Orthorhombic Na4Mn4PAs3 from first principles

The starting structure is that of NaMnAs (P4/nmm), with 1/4 of the As replaced by P in one ordered arrangement.

How was it computed?
The DFT code relaxed the cell in PBEsol, with the DFT code's soft PAW datasets, plane waves to 420 eV, Gaussian smearing of 0.1 eV. That geometry also served for the hybrid HSEsol and r2SCAN.

Computing times, on virtual CPUs of a shared Intel Xeon (Granite Rapids) server
Method | k-points | One run
PBEsol | 9×5×5 | 2.3 min on 6 CPUs
r2SCAN | 9×5×5 | 3.2 min on 6 CPUs
HSEsol | 5×3×3 | 9.9 min on 6 CPUs
One run is the wall time to compute the 12-atom cell from scratch, at fixed geometry with those k-points, plus any analysis of its bands, orbitals and charges, which differs between methods.

The density of states is a broadened average over interpolated bands, and can be 20% or more from the value at the Fermi level itself. The formation energy's elemental references include antiferromagnetic fcc Mn and orthorhombic P. The spins were started parallel.

Where are the atoms?
The crystal is orthorhombic (Pmm2). Its primitive cell in extended XYZ format, in Å:
12
Lattice="3.7682 0 0 0 7.5482 0 0 0 7.2454" pbc="T T T"
Na 0 1.965 2.547
Na 1.884 0 4.668
Na 0 5.583 2.547
Na 1.884 3.774 4.676
P 1.884 3.774 1.306
Mn 1.884 1.896 0.031
Mn 0 0 0.028
Mn 1.884 5.652 0.031
Mn 0 3.774 0.03
As 0 1.891 5.81
As 1.884 0 1.499
As 0 5.657 5.81

What is known of its stability?
In PBEsol an antiparallel order lies 159 meV per Mn atom lower and has a gap of 0.16 eV.

What does the calculation predict?
Method | Formation energy (eV/atom) | Spin moment per atom (μB) | Volume per atom (Å³) | Density of states within 0.4 eV of E_F (states/eV per atom)
PBEsol | −0.329 | 0.52 | 17.17 | 0.59
HSEsol | n/a | 1.33 | n/a | n/a
r2SCAN | n/a | 0.80 | n/a | 0.55

It has no band gap in PBEsol, and the states at the Fermi level are mainly Mn d.